Relaxed structures: InGa3As4

In InGa3As4, one Ga atom in 12 (site 2 of 2) was replaced by Al, Si or Ge. All runs used one cell of 32 atoms, in which the atoms and the lattice relaxed.

InGa3As4 (I-42m), relaxed in r2SCAN:
{"group": "I-42m", "cell": {"a": 5.785, "c": 11.515}, "sites": [["As", "8i", 0.2374, 0.2374, 0.6299], ["Ga", "2b", 0, 0, 0.5], ["Ga", "4d", 0, 0.5, 0.25], ["In", "2a", 0, 0, 0]]}

InGa3As4 (I-42m), relaxed in PBEsol:
{"group": "I-42m", "cell": {"a": 5.775, "c": 11.482}, "sites": [["As", "8i", 0.2376, 0.2376, 0.6299], ["Ga", "2b", 0, 0, 0.5], ["Ga", "4d", 0, 0.5, 0.25], ["In", "2a", 0, 0, 0]]}

InGa3As4 (I-42m), relaxed in r2SCAN+D3(BJ)-ATM:
{"group": "I-42m", "cell": {"a": 5.763, "c": 11.471}, "sites": [["As", "8i", 0.2374, 0.2374, 0.6299], ["Ga", "2b", 0, 0, 0.5], ["Ga", "4d", 0, 0.5, 0.25], ["In", "2a", 0, 0, 0]]}

Al substituting for Ga (site 2 of 2) in InGa3As4 (I-42m), 1 in 12, relaxed in r2SCAN:
{"group": "I-4m2", "cell": {"a": 8.179, "c": 23.045}, "sites": [["Al", "2a", 0, 0, 0], ["As", "8i", 0, 0.2372, 0.065], ["As", "8i", 0, 0.2374, 0.5649], ["As", "8i", 0, 0.2623, 0.3148], ["As", "8i", 0, 0.2627, 0.815], ["Ga", "2b", 0, 0, 0.5], ["Ga", "2c", 0, 0.5, 0.25], ["Ga", "2d", 0, 0.5, 0.75], ["Ga", "16j", 0.2496, 0.2499, 0.3749], ["In", "4e", 0, 0, 0.2498], ["In", "4f", 0, 0.5, 0.0001]]}

Al substituting for Ga (site 2 of 2) in InGa3As4 (I-42m), 1 in 12, relaxed in PBEsol:
{"group": "I-4m2", "cell": {"a": 8.166, "c": 22.983}, "sites": [["Al", "2a", 0, 0, 0], ["As", "8i", 0, 0.2376, 0.5649], ["As", "8i", 0, 0.2376, 0.0651], ["As", "8i", 0, 0.262, 0.3147], ["As", "8i", 0, 0.2626, 0.815], ["Ga", "2b", 0, 0, 0.5], ["Ga", "2c", 0, 0.5, 0.25], ["Ga", "2d", 0, 0.5, 0.75], ["Ga", "16j", 0.2496, 0.2498, 0.3749], ["In", "4e", 0, 0, 0.2497], ["In", "4f", 0, 0.5, 0.0001]]}

Al substituting for Ga (site 2 of 2) in InGa3As4 (I-42m), 1 in 12, relaxed in HSE06:
{"group": "I-4m2", "cell": {"a": 8.189, "c": 23.13}, "sites": [["Al", "2a", 0, 0, 0], ["As", "8i", 0, 0.2375, 0.0648], ["As", "8i", 0, 0.238, 0.5648], ["As", "8i", 0, 0.2618, 0.3148], ["As", "8i", 0, 0.2621, 0.8149], ["Ga", "2b", 0, 0, 0.5], ["Ga", "2c", 0, 0.5, 0.25], ["Ga", "2d", 0, 0.5, 0.75], ["Ga", "16j", 0.2498, 0.25, 0.375], ["In", "4e", 0, 0, 0.2499], ["In", "4f", 0, 0.5, 0.0001]]}

Si substituting for Ga (site 2 of 2) in InGa3As4 (I-42m), 1 in 12, relaxed in r2SCAN:
{"group": "I-4m2", "cell": {"a": 8.212, "c": 22.983}, "sites": [["As", "8i", 0, 0.2327, 0.0631], ["As", "8i", 0, 0.2368, 0.565], ["As", "8i", 0, 0.2608, 0.8139], ["As", "8i", 0, 0.2659, 0.3164], ["Ga", "2b", 0, 0, 0.5], ["Ga", "2c", 0, 0.5, 0.25], ["Ga", "2d", 0, 0.5, 0.75], ["Ga", "16j", 0.2469, 0.2511, 0.875], ["In", "4e", 0, 0, 0.2525], ["In", "4f", 0, 0.5, 0.5017], ["Si", "2a", 0, 0, 0]]}

Si substituting for Ga (site 2 of 2) in InGa3As4 (I-42m), 1 in 12, relaxed in PBEsol:
{"group": "I-4m2", "cell": {"a": 8.197, "c": 22.919}, "sites": [["As", "8i", 0, 0.2332, 0.0632], ["As", "8i", 0, 0.2369, 0.5651], ["As", "8i", 0, 0.2602, 0.8137], ["As", "8i", 0, 0.2661, 0.3166], ["Ga", "2b", 0, 0, 0.5], ["Ga", "2c", 0, 0.5, 0.25], ["Ga", "2d", 0, 0.5, 0.75], ["Ga", "16j", 0.2467, 0.2509, 0.875], ["In", "4e", 0, 0, 0.2528], ["In", "4f", 0, 0.5, 0.5018], ["Si", "2a", 0, 0, 0]]}

Si substituting for Ga (site 2 of 2) in InGa3As4 (I-42m), 1 in 12, relaxed in HSE06:
{"group": "I-4m2", "cell": {"a": 8.222, "c": 23.06}, "sites": [["As", "8i", 0, 0.2324, 0.0628], ["As", "8i", 0, 0.2375, 0.5649], ["As", "8i", 0, 0.2601, 0.8138], ["As", "8i", 0, 0.2655, 0.3165], ["Ga", "2b", 0, 0, 0.5], ["Ga", "2c", 0, 0.5, 0.25], ["Ga", "2d", 0, 0.5, 0.75], ["Ga", "16j", 0.2467, 0.2511, 0.8751], ["In", "4e", 0, 0, 0.2526], ["In", "4f", 0, 0.5, 0.5016], ["Si", "2a", 0, 0, 0]]}

Ge substituting for Ga (site 2 of 2) in InGa3As4 (I-42m), 1 in 12, relaxed in r2SCAN:
{"group": "I-4m2", "cell": {"a": 8.219, "c": 23.085}, "sites": [["As", "8i", 0, 0.2367, 0.5649], ["As", "8i", 0, 0.2403, 0.0656], ["As", "8i", 0, 0.2622, 0.8146], ["As", "8i", 0, 0.2632, 0.315], ["Ga", "2b", 0, 0, 0.5], ["Ga", "2c", 0, 0.5, 0.25], ["Ga", "2d", 0, 0.5, 0.75], ["Ga", "16j", 0.2479, 0.2506, 0.6256], ["Ge", "2a", 0, 0, 0], ["In", "4e", 0, 0, 0.2503], ["In", "4f", 0, 0.5, 0.5013]]}

Ge substituting for Ga (site 2 of 2) in InGa3As4 (I-42m), 1 in 12, relaxed in PBEsol:
{"group": "I-4m2", "cell": {"a": 8.207, "c": 23.002}, "sites": [["As", "8i", 0, 0.2367, 0.565], ["As", "8i", 0, 0.2403, 0.0654], ["As", "8i", 0, 0.2616, 0.8144], ["As", "8i", 0, 0.2638, 0.3153], ["Ga", "2b", 0, 0, 0.5], ["Ga", "2c", 0, 0.5, 0.25], ["Ga", "2d", 0, 0.5, 0.75], ["Ga", "16j", 0.2479, 0.2512, 0.6256], ["Ge", "2a", 0, 0, 0], ["In", "4e", 0, 0, 0.2509], ["In", "4f", 0, 0.5, 0.5016]]}

Ge substituting for Ga (site 2 of 2) in InGa3As4 (I-42m), 1 in 12, relaxed in r2SCAN+D3(BJ)-ATM:
{"group": "I-4m2", "cell": {"a": 8.187, "c": 22.993}, "sites": [["As", "8i", 0, 0.2367, 0.5649], ["As", "8i", 0, 0.2403, 0.0657], ["As", "8i", 0, 0.2622, 0.8146], ["As", "8i", 0, 0.2633, 0.315], ["Ga", "2b", 0, 0, 0.5], ["Ga", "2c", 0, 0.5, 0.25], ["Ga", "2d", 0, 0.5, 0.75], ["Ga", "16j", 0.2479, 0.2506, 0.6256], ["Ge", "2a", 0, 0, 0], ["In", "4e", 0, 0, 0.2504], ["In", "4f", 0, 0.5, 0.5013]]}

Ge substituting for Ga (site 2 of 2) in InGa3As4 (I-42m), 1 in 12, relaxed in HSE06:
{"group": "I-4m2", "cell": {"a": 8.225, "c": 23.189}, "sites": [["As", "8i", 0, 0.2372, 0.5648], ["As", "8i", 0, 0.2407, 0.0655], ["As", "8i", 0, 0.262, 0.8147], ["As", "8i", 0, 0.2622, 0.3147], ["Ga", "2b", 0, 0, 0.5], ["Ga", "2c", 0, 0.5, 0.25], ["Ga", "2d", 0, 0.5, 0.75], ["Ga", "16j", 0.2479, 0.2502, 0.6256], ["Ge", "2a", 0, 0, 0], ["In", "4e", 0, 0, 0.25], ["In", "4f", 0, 0.5, 0.5011]]}
